Relaxed structures: Cu

In pure Cu, every Cu atom was replaced by Co, Ni or Au. Each began in the structure of Cu, and the atoms and the lattice relaxed within its symmetry.

Cu (I4/mmm), unstable to distortion according to a learned potential, relaxed in optB88-vdW (VASP):
{"group": "I4/mmm", "cell": {"a": 2.957, "c": 2.748}, "sites": [["Cu", "2a", 0, 0, 0]]}

Cu (I4/mmm), unstable to distortion according to a learned potential, relaxed in MS2 (VASP):
{"group": "I4/mmm", "cell": {"a": 2.876, "c": 2.702}, "sites": [["Cu", "2a", 0, 0, 0]]}

Co (I4/mmm), spin-polarized, unstable to distortion according to a learned potential, relaxed in PBEsol (GPAW) (doubtful):
{"group": "I4/mmm", "cell": {"a": 2.845, "c": 2.64}, "sites": [["Co", "2a", 0, 0, 0]]}

Co (I4/mmm), spin-polarized, unstable to distortion according to a learned potential, relaxed in optB88-vdW (VASP):
{"group": "I4/mmm", "cell": {"a": 2.885, "c": 2.627}, "sites": [["Co", "2a", 0, 0, 0]]}

Ni (I4/mmm), spin-polarized, unstable to distortion according to a learned potential, relaxed in optB88-vdW (VASP):
{"group": "I4/mmm", "cell": {"a": 2.942, "c": 2.523}, "sites": [["Ni", "2a", 0, 0, 0]]}

Au (I4/mmm), relaxed in MS2 (VASP) (doubtful: the k-mesh, or the interpolation on it, may be too coarse):
{"group": "I4/mmm", "cell": {"a": 3.444, "c": 2.873}, "sites": [["Au", "2a", 0, 0, 0]]}
